Relaxed structures: Pb2CdSn3S6

One point defect at a time was put into Pb2CdSn3S6: Sn vacancy (5-fold site); Sn interstitial. The perfect cell has 36 atoms. Its lattice was held, and the atoms relaxed.

A neutral Sn vacancy (5-fold site) in Pb2CdSn3S6 (P-1), 36-atom cell, relaxed in PBEsol:
35
Lattice="1.9047 -4.0874 -7.9504 6.9568 -2.0435 7.9149 -8.8605 -6.1295 0.0349" pbc="T T T"
Pb -1.37 -6.087 -6.609
Sn -4.723 -8.196 -5.25
S -1.901 -8.033 -4.589
Cd 0.641 -8.242 -3.978
Cd 0.896 -4.083 -3.84
S 3.401 -4.078 -3.483
S -5.389 -6.151 -3.389
Sn -2.239 -6.226 -2.634
S 0.454 -6.303 -2.274
S 0.478 -10.161 -1.962
S 0.339 -2.037 -2.041
Pb 3.273 -6.12 -1.385
Pb -5.564 -8.202 -1.326
S 6.179 -6.316 -0.976
S -2.809 -8.025 -0.634
S -2.689 -3.912 -0.633
Sn -0.04 -12.188 -0.093
Sn -0.009 -8.313 -0.099
Sn -0.002 -4.034 0.138
S 2.729 -8.149 0.653
S -6.058 -6.15 0.735
S 2.783 -4.085 0.705
Pb 5.639 -4.094 1.277
Pb -3.286 -6.127 1.416
S -0.436 -10.192 1.945
S -0.355 -2.175 2.033
S -0.422 -5.958 2.331
Sn 2.267 -2.002 2.65
Sn 2.245 -6.147 2.671
S -3.497 -8.401 3.386
S 5.332 -5.953 3.52
Cd -0.968 -8.204 3.939
S 2.216 -4.11 4.637
Sn 4.746 -4.048 5.251
Pb 1.319 -6.138 6.592

A neutral Sn interstitial in Pb2CdSn3S6 (P-1), 36-atom cell, relaxed in PBEsol:
37
Lattice="1.9047 -4.0874 -7.9504 6.9568 -2.0435 7.9149 -8.8605 -6.1295 0.0349" pbc="T T T"
Sn -6.935 -10.136 -7.752
Pb -1.175 -6.077 -6.482
Sn -4.643 -8.163 -5.076
S -1.485 -8.312 -4.513
S 2.902 -4.19 -4.138
Cd 0.518 -3.924 -3.642
S -5.433 -6.081 -3.147
Sn -1.885 -10.234 -2.92
Sn -2.333 -6.221 -2.693
S 0.262 -6.175 -2.455
Sn 4.303 -4.228 -2.028
S 0.286 -1.975 -1.98
S 0.396 -10.247 -1.919
Pb 2.733 -6.57 -1.16
Pb -5.914 -7.857 -1.089
S -2.737 -4.034 -0.772
S -2.509 -8.073 -0.736
S 6.291 -6.179 -0.51
Sn 0.029 -8.136 0.019
Sn 0.062 -4.182 0.014
S 2.755 -4.234 0.796
S -5.904 -5.961 1.01
S 3.05 -8.259 1.077
Pb -3.097 -6.108 1.279
Pb 5.656 -4.056 1.279
S -0.188 -2.342 1.837
S -0.306 -9.963 1.921
S -0.298 -6.136 2.086
Sn 2.3 -2.188 2.717
Sn 2.303 -6.148 2.76
S 5.196 -5.926 3.285
S -3.324 -8.107 3.403
Cd -0.84 -4.06 3.827
Cd -0.855 -8.154 3.949
S 1.62 -4.12 4.623
Sn 4.611 -3.964 5.338
Pb 1.392 -6.096 6.77
